Tetragonal Mg3La4Ge from first principles

The starting structure is a calculated one from the Alexandria database (agm005979558).

We optimised the atoms and lattice with plane-wave r2SCAN in our DFT code, keeping the symmetry. We then ran the hybrid HSE06 (our DFT code) on the result. For comparison we relaxed it with PBEsol (our DFT code) and the machine-learned potential PET-MAD-S 1.6.

Computing times, on virtual CPUs of a shared AMD EPYC server
Method | k-points | One run
r2SCAN (our DFT code) | 9×9×3 | 54 s on 1 CPU
r2SCAN (VASP) | 9×9×3 | not given
PBEsol (our DFT code) | 9×9×3 | 34 s on 1 CPU
r2SCAN+SOC (our DFT code) | 9×9×3 | 74 s on 2 CPUs
MVS (VASP) | 9×9×3 | not given
HSE06 (our DFT code) | 9×9×3 | 93 s on 8 CPUs
HSE12s (our DFT code) | 9×9×3 | 89 s on 8 CPUs
PET-MAD-S 1.6 | n/a | under 1 s on 1 CPU
One run is the wall time to compute the 8-atom cell from scratch, at fixed geometry with those k-points, plus any analysis of its bands, orbitals and charges, which differs between methods.

HSE06 tends to make a metal's bands too wide and its moments too large, so a GGA is often nearer to measurement. The density of states is a broadened average over interpolated bands, and can be 20% or more from the value at the Fermi level itself.

The crystal is tetragonal (P4/mmm). Its primitive cell in extended XYZ format, in Å:
8
Lattice="3.9942 0 0 0 3.9942 0 0 0 15.1408" pbc="T T T"
Mg 1.997 1.997 0
Mg 1.997 1.997 3.922
Mg 1.997 1.997 11.218
Ge 1.997 1.997 7.57
La 0 0 1.99
La 0 0 13.151
La 0 0 6.042
La 0 0 9.098

At 0 K, PBEsol finds no imaginary vibration at the zone centre, though PET-MAD-S 1.6 finds it unstable, with imaginary vibration in a supercell of 32 atoms (down to 25i cm⁻¹).

Property | Method and value
Formation energy (eV/atom) | r2SCAN gives −0.312, PBEsol gives −0.270, PET-MAD-S 1.6 gives −0.331
Volume per atom (Å³) | r2SCAN gives 30.19, PBEsol gives 28.66, PET-MAD-S 1.6 gives 30.26
Bulk modulus (GPa) | PBEsol gives 41, PET-MAD-S 1.6 gives 41
Density of states at E_F (states/eV per atom) | r2SCAN gives 0.94, HSE06 gives 0.73, PBEsol gives 0.95
Shear modulus (GPa) | PBEsol gives 23, PET-MAD-S 1.6 gives 19
Debye temperature from elasticity (K) | PBEsol gives 230, PET-MAD-S 1.6 gives 211
Highest phonon at Γ (cm⁻¹) | PBEsol gives 199, PET-MAD-S 1.6 gives 194

It has no band gap in r2SCAN, and the states at the Fermi level are mainly La d. It has none in HSE06 or HSE12s either.